Relaxed structures: Ca2MgAsSb

In Ca2MgAsSb, a fraction x of the Sb atoms was replaced by Bi. Every composition used one cell of 10 atoms with 2 of these sites, and the atoms and the lattice relaxed.

Ca2MgAsSb (Cmc21), relaxed in HSE06 (VASP):
{"group": "Cmc2_1", "cell": {"a": 4.412, "b": 16.547, "c": 7.68}, "sites": [["As", "4a", 0, 0.1756, 0.2453], ["Ca", "4a", 0, 0.0394, 0.9987], ["Ca", "4a", 0, 0.2108, 0.6294], ["Mg", "4a", 0, 0.4006, 0.8333], ["Sb", "4a", 0, 0.4321, 0.204]]}

Ca2MgAsSb (Cmc21), relaxed in PBEsol (VASP):
{"group": "Cmc2_1", "cell": {"a": 4.397, "b": 16.363, "c": 7.568}, "sites": [["As", "4a", 0, 0.1764, 0.2423], ["Ca", "4a", 0, 0.0377, 0.9994], ["Ca", "4a", 0, 0.2111, 0.6293], ["Mg", "4a", 0, 0.4004, 0.8322], ["Sb", "4a", 0, 0.4304, 0.2075]]}

Ca4Mg2As2BiSb (Cm), relaxed in PBEsol (VASP):
{"group": "Cm", "cell": {"a": 16.395, "b": 4.418, "c": 7.619, "beta": 90.27}, "sites": [["As", "2a", 0.176, 0, 0.2416], ["As", "2a", 0.3242, 0.5, 0.7432], ["Bi", "2a", 0.0725, 0.5, 0.7117], ["Ca", "2a", 0.0362, 0, 0.0033], ["Ca", "2a", 0.2139, 0, 0.6238], ["Ca", "2a", 0.2873, 0.5, 0.1256], ["Ca", "2a", 0.4611, 0.5, 0.4993], ["Mg", "2a", 0.0992, 0.5, 0.3306], ["Mg", "2a", 0.4002, 0, 0.8341], ["Sb", "2a", 0.4292, 0, 0.2085]]}

Ca2MgAsBi (Cmc21), relaxed in HSE06 (VASP):
{"group": "Cmc2_1", "cell": {"a": 4.452, "b": 16.643, "c": 7.776}, "sites": [["As", "4a", 0, 0.175, 0.2548], ["Bi", "4a", 0, 0.4287, 0.2915], ["Ca", "4a", 0, 0.0394, 0.4976], ["Ca", "4a", 0, 0.2146, 0.8783], ["Mg", "4a", 0, 0.4003, 0.667]]}

Ca2MgAsBi (Cmc21), relaxed in PBEsol (VASP):
{"group": "Cmc2_1", "cell": {"a": 4.441, "b": 16.425, "c": 7.665}, "sites": [["As", "4a", 0, 0.1753, 0.2423], ["Bi", "4a", 0, 0.426, 0.213], ["Ca", "4a", 0, 0.0371, 0.0033], ["Ca", "4a", 0, 0.2157, 0.6198], ["Mg", "4a", 0, 0.4006, 0.8324]]}

Ca2MgAsBi (Cmc21), relaxed in r2SCAN (VASP):
{"group": "Cmc2_1", "cell": {"a": 4.448, "b": 16.646, "c": 7.771}, "sites": [["As", "4a", 0, 0.175, 0.2451], ["Bi", "4a", 0, 0.4292, 0.2079], ["Ca", "4a", 0, 0.0395, 0.0018], ["Ca", "4a", 0, 0.214, 0.6229], ["Mg", "4a", 0, 0.4, 0.8331]]}
